Relaxed structures: Ga6P3As2Sb

One point defect at a time was put into Ga6P3As2Sb: Ga vacancy (site 1 of 6); Ga vacancy (site 3 of 6); F interstitial. The perfect cell has 24 atoms. Its lattice was held, and the atoms relaxed.

Ga6P3As2Sb (Pm), relaxed in r2SCAN+D3(BJ):
{"group": "Pm", "cell": {"a": 5.59, "b": 3.967, "c": 11.915, "beta": 90.02}, "sites": [["As", "1b", 0.2495, 0.5, 0.3265], ["As", "1b", 0.2522, 0.5, 0.9979], ["Ga", "1a", 0.0141, 0, 0.6831], ["Ga", "1a", 0.9958, 0, 0.9985], ["Ga", "1a", 0.999, 0, 0.3172], ["Ga", "1b", 0.462, 0.5, 0.5063], ["Ga", "1b", 0.5131, 0.5, 0.8319], ["Ga", "1b", 0.514, 0.5, 0.1631], ["P", "1a", 0.7497, 0, 0.1592], ["P", "1a", 0.751, 0, 0.837], ["P", "1b", 0.249, 0.5, 0.6768], ["Sb", "1a", 0.7506, 0, 0.5024]]}

A neutral Ga vacancy (site 1 of 6) in Ga6P3As2Sb (Pm), 24-atom cell, spin-polarized, relaxed in r2SCAN:
23
Lattice="-5.619 -3.9856 -0.0009 5.619 -3.9856 0.0009 0.0018 3.9856 11.9702" pbc="T T T"
P -4.276 -3.986 1.715
P 1.415 -3.986 1.904
Ga -2.907 -2.025 1.872
Ga 2.712 -1.961 1.873
Ga 0.037 0 3.659
Ga 0.005 -3.986 3.79
As -1.419 -1.989 3.882
As 4.2 -1.997 3.883
Sb 1.37 0 5.97
Sb 1.375 -3.986 6.059
Ga -2.556 -1.994 6.06
Ga 3.063 -1.991 6.061
P -1.412 -1.992 8.129
P 4.207 -1.994 8.13
Ga -0.074 0 8.194
Ga -0.07 -3.986 8.308
Ga -2.885 -1.972 10.038
Ga 2.734 -2.013 10.039
P 1.409 0 10.033
P -4.248 0 10.167
As -1.342 -2.084 11.954
Ga -0.002 0 11.958
As -1.342 2.084 11.954

A neutral Ga vacancy (site 1 of 6) in Ga6P3As2Sb (Pm), 24-atom cell, spin-polarized, relaxed in PBEsol:
23
Lattice="-5.6013 -3.979 -0.0009 5.6013 -3.979 0.0009 0.0019 3.979 11.9426" pbc="T T T"
P -4.309 -3.979 1.595
Ga -2.909 -2.036 1.844
Ga 2.693 -1.943 1.845
P 1.418 -3.979 1.889
Ga 0.047 0 3.597
Ga 0.011 -3.979 3.775
As -1.418 -1.985 3.854
As 4.184 -1.994 3.855
Sb 1.351 0 5.936
Sb 1.36 -3.979 6.065
Ga -2.523 -1.993 6.051
Ga 3.078 -1.986 6.052
P -1.402 -1.993 8.13
P 4.199 -1.986 8.131
Ga -0.075 0 8.184
Ga -0.045 -3.979 8.35
Ga 2.713 -2.031 10.028
Ga -2.888 -1.948 10.028
P 1.415 0 10.014
P -4.285 0 10.28
As -1.299 -2.137 11.922
Ga -0.018 0 11.926
As -1.299 2.137 11.922

A neutral Ga vacancy (site 1 of 6) in Ga6P3As2Sb (Pm), 24-atom cell, spin-polarized, relaxed in r2SCAN+D3(BJ):
23
Lattice="-5.5896 -3.9675 -0.0008 5.5896 -3.9675 0.0008 0.0018 3.9675 11.9147" pbc="T T T"
P -4.264 -3.967 1.661
P 1.408 -3.967 1.896
Ga -2.891 -2.016 1.858
Ga 2.699 -1.952 1.859
Ga 0.036 0 3.618
Ga 0.007 -3.967 3.779
As -1.415 -1.98 3.86
As 4.175 -1.987 3.861
Sb 1.358 0 5.927
Sb 1.365 -3.967 6.045
Ga -2.542 -1.986 6.033
Ga 3.047 -1.982 6.034
P -1.405 -1.983 8.096
P 4.184 -1.984 8.097
Ga -0.073 0 8.15
Ga -0.067 -3.967 8.292
Ga -2.869 -1.963 9.997
Ga 2.72 -2.005 9.998
P 1.403 0 9.985
P -4.236 0 10.166
As -1.319 -2.095 11.899
Ga -0.005 0 11.902
As -1.319 2.095 11.899

A neutral Ga vacancy (site 3 of 6) in Ga6P3As2Sb (Pm), 24-atom cell, relaxed in r2SCAN:
23
Lattice="-5.619 -3.9856 -0.0009 5.619 -3.9856 0.0009 0.0018 3.9856 11.9702" pbc="T T T"
As -1.371 -5.951 0.014
As -1.371 -2.021 0.014
Ga 0.144 -3.986 0.191
P -4.162 -3.986 1.932
Ga -2.788 -2.011 2.044
Ga 2.831 -1.975 2.045
P 1.512 -3.986 2.221
Ga 0.016 0 3.837
As -1.219 -2.095 4.039
As 4.4 -1.89 4.04
Sb 0.877 -3.986 5.33
Ga 2.947 -2.141 5.967
Ga -2.672 -1.844 5.967
Sb 1.424 0 6.058
Ga -0.175 -3.986 7.934
P 4.139 -2.057 8.052
P -1.48 -1.929 8.051
Ga -0.078 0 8.241
P -4.285 0 9.887
Ga -2.882 -1.969 9.983
Ga 2.737 -2.017 9.984
P 1.42 0 10.108
Ga -5.571 0 11.936

A neutral Ga vacancy (site 3 of 6) in Ga6P3As2Sb (Pm), 24-atom cell, relaxed in PBEsol:
23
Lattice="-5.6013 -3.979 -0.0009 5.6013 -3.979 0.0009 0.0019 3.979 11.9426" pbc="T T T"
As -1.373 -5.946 0.019
As -1.373 -2.012 0.019
Ga 0.132 -3.979 0.215
P -4.149 -3.979 1.924
Ga -2.788 -2.004 2.053
Ga 2.814 -1.975 2.054
P 1.48 -3.979 2.268
Ga 0.008 0 3.824
As -1.204 -2.114 4.022
As 4.398 -1.865 4.023
Sb 0.864 -3.979 5.253
Ga 2.941 -2.162 5.952
Ga -2.661 -1.817 5.951
Sb 1.428 0 6.044
Ga -0.156 -3.979 7.898
P 4.134 -2.05 8.028
P -1.467 -1.929 8.027
Ga -0.073 0 8.23
P -4.266 0 9.854
Ga -2.872 -1.968 9.957
Ga 2.729 -2.011 9.958
P 1.414 0 10.105
Ga -5.548 0 11.903

A neutral Ga vacancy (site 3 of 6) in Ga6P3As2Sb (Pm), 24-atom cell, relaxed in r2SCAN+D3(BJ):
23
Lattice="-5.5896 -3.9675 -0.0008 5.5896 -3.9675 0.0008 0.0018 3.9675 11.9147" pbc="T T T"
As -1.364 -5.923 0.015
As -1.364 -2.012 0.015
Ga 0.143 -3.967 0.203
P -4.139 -3.967 1.919
Ga -2.772 -2.002 2.038
Ga 2.817 -1.966 2.039
P 1.501 -3.967 2.231
Ga 0.018 0 3.818
As -1.207 -2.093 4.019
As 4.383 -1.875 4.02
Sb 0.864 -3.967 5.288
Ga 2.928 -2.141 5.937
Ga -2.661 -1.827 5.936
Sb 1.42 0 6.033
Ga -0.174 -3.967 7.888
P 4.116 -2.048 8.012
P -1.473 -1.919 8.011
Ga -0.075 0 8.208
P -4.264 0 9.834
Ga -2.867 -1.959 9.936
Ga 2.722 -2.008 9.937
P 1.413 0 10.07
Ga -5.541 0 11.877

A neutral F interstitial in Ga6P3As2Sb (Pm), 24-atom cell, relaxed in r2SCAN:
25
Lattice="-5.619 -3.9856 -0.0009 5.619 -3.9856 0.0009 0.0018 3.9856 11.9702" pbc="T T T"
As -1.474 -5.978 0.04
P 1.398 -4.025 1.834
P -4.221 -3.946 1.833
Ga -2.926 -1.993 1.9
Ga 2.626 -1.993 2.141
Ga 0.067 -3.9 3.764
F 1.413 -1.993 3.826
Ga 0.067 -0.086 3.764
As -1.491 -1.993 3.898
As 4.343 -1.993 3.918
Ga 3.136 -1.993 6.035
Sb 1.381 -3.978 6.052
Ga -2.552 -1.993 6.088
Sb 1.381 -0.008 6.052
P -1.393 -1.993 8.139
P 4.229 -1.993 8.137
Ga -0.072 -3.99 8.222
Ga -0.072 0.004 8.222
Ga -2.878 -1.993 10.005
Ga 2.74 -1.993 9.986
P -4.209 0.003 10.033
P 1.41 -0.003 10.034
Ga -0.007 -3.944 11.926
Ga -0.007 -0.041 11.926
As -1.391 1.993 11.947

A neutral F interstitial in Ga6P3As2Sb (Pm), 24-atom cell, relaxed in PBEsol:
25
Lattice="-5.6013 -3.979 -0.0009 5.6013 -3.979 0.0009 0.0019 3.979 11.9426" pbc="T T T"
As -1.469 -5.968 0.04
P 1.397 -4.011 1.828
P -4.204 -3.947 1.827
Ga -2.921 -1.989 1.895
Ga 2.63 -1.989 2.124
Ga 0.067 -3.89 3.753
F 1.405 -1.989 3.839
Ga 0.067 -0.089 3.753
As -1.492 -1.989 3.889
As 4.333 -1.989 3.903
Sb 1.371 -3.97 6.038
Ga 3.128 -1.989 6.019
Sb 1.371 -0.009 6.038
Ga -2.545 -1.989 6.08
P -1.386 -1.99 8.123
P 4.215 -1.989 8.119
Ga -0.075 -3.984 8.207
Ga -0.075 0.005 8.207
Ga -2.871 -1.989 9.978
Ga 2.729 -1.989 9.961
P -4.192 0.002 10.01
P 1.41 -0.002 10.011
Ga -0.004 -3.939 11.896
Ga -0.004 -0.04 11.896
As -1.386 1.989 11.919

A neutral F interstitial in Ga6P3As2Sb (Pm), 24-atom cell, relaxed in r2SCAN+D3(BJ):
25
Lattice="-5.5896 -3.9675 -0.0008 5.5896 -3.9675 0.0008 0.0018 3.9675 11.9147" pbc="T T T"
As -1.465 -5.951 0.039
P 1.393 -4.005 1.824
P -4.196 -3.93 1.824
Ga -2.911 -1.984 1.89
Ga 2.621 -1.984 2.121
Ga 0.067 -3.881 3.745
Ga 0.067 -0.087 3.745
F 1.406 -1.984 3.816
As -1.487 -1.984 3.88
As 4.323 -1.984 3.898
Sb 1.371 -3.96 6.026
Ga 3.12 -1.984 6.005
Sb 1.371 -0.008 6.026
Ga -2.539 -1.984 6.062
P -1.386 -1.984 8.104
P 4.205 -1.984 8.1
Ga -0.074 -3.972 8.186
Ga -0.074 0.004 8.186
Ga 2.724 -1.984 9.94
Ga -2.866 -1.984 9.959
P -4.185 0.003 9.987
P 1.404 -0.003 9.988
Ga -0.007 -3.927 11.87
Ga -0.007 -0.04 11.87
As -1.383 1.984 11.892
